Relaxed structures: SiGe

In SiGe, a fraction x of the Ge atoms was replaced by C. Every composition used one cell of 8 atoms with 4 of these sites, and the atoms and the lattice relaxed.

SiGe (Cmc21), relaxed in PBEsol (VASP):
{"group": "Cmc2_1", "cell": {"a": 3.901, "b": 6.754, "c": 6.443}, "sites": [["Ge", "4a", 0, 0.3331, 0.063], ["Si", "4a", 0, 0.3335, 0.437]]}

Si4Ge3C (Cm), relaxed in PBEsol (VASP):
{"group": "Cm", "cell": {"a": 13.742, "b": 3.698, "c": 6.367, "beta": 117.18}, "sites": [["C", "2a", 0.2175, 0, 0.8739], ["Ge", "2a", 0.2211, 0.5, 0.3894], ["Ge", "2a", 0.4569, 0.5, 0.2967], ["Ge", "2a", 0.4756, 0, 0.8087], ["Si", "2a", 0.0315, 0.5, 0.2084], ["Si", "2a", 0.056, 0, 0.7189], ["Si", "2a", 0.2626, 0.5, 0.0552], ["Si", "2a", 0.2789, 0, 0.6488]]}

Si2GeC (Cm), relaxed in PBEsol (VASP):
{"group": "Cm", "cell": {"a": 12.586, "b": 3.443, "c": 6.104, "beta": 115.3}, "sites": [["C", "2a", 0.2268, 0, 0.5689], ["C", "2a", 0.4583, 0.5, 0.6207], ["Ge", "2a", 0.2094, 0.5, 0.0499], ["Ge", "2a", 0.4796, 0, 0.1481], ["Si", "2a", 0.0103, 0.5, 0.7947], ["Si", "2a", 0.0507, 0, 0.4267], ["Si", "2a", 0.2803, 0, 0.91], ["Si", "2a", 0.2845, 0.5, 0.481]]}

Si4GeC3 (Cm), relaxed in PBEsol (VASP):
{"group": "Cm", "cell": {"a": 12.329, "b": 3.182, "c": 5.773, "beta": 117.5}, "sites": [["C", "2a", 0.208, 0.5, 0.041], ["C", "2a", 0.228, 0, 0.5664], ["C", "2a", 0.4691, 0.5, 0.6276], ["Ge", "2a", 0.4646, 0, 0.126], ["Si", "2a", 0.0327, 0.5, 0.8299], ["Si", "2a", 0.0549, 0, 0.4275], ["Si", "2a", 0.2599, 0, 0.9334], ["Si", "2a", 0.2829, 0.5, 0.4482]]}
